MoWVReS8 (Cm)

This crystal was modelled from W2VReS8 (Imm2; itself made from WS2 by substitution) by replacing 50% of the W by Mo in an ordered pattern.

How was it computed?
r2SCAN+D3(BJ): meta-GGA DFT (our DFT code), gave the structure
HSE06+D3(BJ): hybrid DFT (our DFT code), at the r2SCAN+D3(BJ) geometry
rVV10: plane-wave DFT (VASP), relaxed for itself

Computing times, on virtual CPUs of a shared AMD EPYC server
Method | k-points | One run
r2SCAN+D3(BJ) (our DFT code) | 8×8×8 | 4.4 min on 2 CPUs
r2SCAN+D3(BJ) (VASP) | 8×8×8 | not given
rVV10 (VASP) | 8×8×8 | not given
r2SCAN+rVV10 (our DFT code) | 8×8×8 | 1.9 min on 2 CPUs
HSE06+D3(BJ) (our DFT code) | 4×4×4 | 2 min on 2 CPUs
DSH (our DFT code) | 4×4×4 | 2.3 min on 2 CPUs
One run is the wall time to compute the 12-atom cell from scratch, at fixed geometry with those k-points, plus any analysis of its bands, orbitals and charges, which differs between methods. One run of DSH (our DFT code) leaves out the run for its permittivity.

Spin-orbit coupling is left out of the properties listed below, though the crystal holds Re and W. The formation energy's elemental references include the S8 molecule.

Where are the atoms?
{"space_group": "Cm (No. 8)", "abc_angstrom": [25.218, 3.14, 5.449], "angles": [90, 102.47, 90], "sites": [["S", "2a", 0.3136, 0, 0.9797], ["S", "2a", 0.0612, 0, 0.3995], ["S", "2a", 0.1864, 0, 0.8523], ["S", "2a", 0.9388, 0, 0.277], ["S", "2a", 0.8135, 0, 0.4801], ["S", "2a", 0.561, 0, 0.8909], ["S", "2a", 0.6865, 0, 0.3533], ["S", "2a", 0.4389, 0, 0.7689], ["V", "2a", 0, 0, 0.6666], ["Mo", "2a", 0.75, 0, 0.0821], ["W", "2a", 0.25, 0, 0.5843], ["Re", "2a", 0.5, 0, 0.1652]]}

What does the calculation predict?
Method | Band gap (eV) | Formation energy (eV/atom) | Volume per atom (Å³) | Harmonic-mean electron mass (m_e)
r2SCAN+D3(BJ) | 0.60 | −1.012 | 17.55 | 0.725
HSE06+D3(BJ) | 1.00 | n/a | n/a | n/a
rVV10 | 0.50 | −0.904 | 18.20 | n/a

In r2SCAN+D3(BJ) the gap is indirect; the conduction edge is mainly V d and Re d.